Relaxed structures: H

Shear strain was applied to pure H between [010] and [100]. The strain is the decrease of the right angle between them, in hundredths of a radian. Only the atoms relaxed in the strained cells.

H (Cmmm), relaxed in r2SCAN+D3(BJ) (VASP) (doubtful):
{"group": "Cmmm", "cell": {"a": 3.261, "b": 5.363, "c": 3.109}, "sites": [["H", "4i", 0, 0.4309, 0]]}

H (Cmmm), relaxed in LDA (CP2K):
{"group": "Cmmm", "cell": {"a": 2.768, "b": 4.387, "c": 2.741}, "sites": [["H", "4i", 0, 0.4143, 0]]}

H (Cmmm), +0.75% shear strain between [010] and [100], relaxed in r2SCAN+D3(BJ) (VASP) (doubtful):
{"group": "P2/m", "cell": {"a": 3.126, "b": 3.11, "c": 3.147, "beta": 117.33}, "sites": [["H", "2m", 0.4312, 0, 0.5695]]}

H (Cmmm), +0.75% shear strain between [010] and [100], relaxed in LDA (CP2K):
{"group": "P2/m", "cell": {"a": 2.585, "b": 2.742, "c": 2.603, "beta": 115.55}, "sites": [["H", "2m", 0.4473, 0, 0.6139]]}

H (Cmmm), +1.5% shear strain between [010] and [100], relaxed in r2SCAN+D3(BJ) (VASP) (doubtful):
{"group": "P2/m", "cell": {"a": 3.116, "b": 3.11, "c": 3.158, "beta": 117.33}, "sites": [["H", "2m", 0.4316, 0, 0.5699]]}

H (Cmmm), +1.5% shear strain between [010] and [100], relaxed in LDA (CP2K):
{"group": "P2/m", "cell": {"a": 2.576, "b": 2.742, "c": 2.612, "beta": 115.55}, "sites": [["H", "2m", 0.4694, 0, 0.3458]]}

H (Cmmm), +2.25% shear strain between [010] and [100], relaxed in r2SCAN+D3(BJ) (VASP) (doubtful):
{"group": "P2/m", "cell": {"a": 3.105, "b": 3.11, "c": 3.168, "beta": 117.34}, "sites": [["H", "2m", 0.4319, 0, 0.5702]]}

H (Cmmm), +2.25% shear strain between [010] and [100], relaxed in LDA (CP2K):
{"group": "P2/m", "cell": {"a": 2.568, "b": 2.742, "c": 2.62, "beta": 115.55}, "sites": [["H", "2m", 0.3688, 0, 0.5291]]}
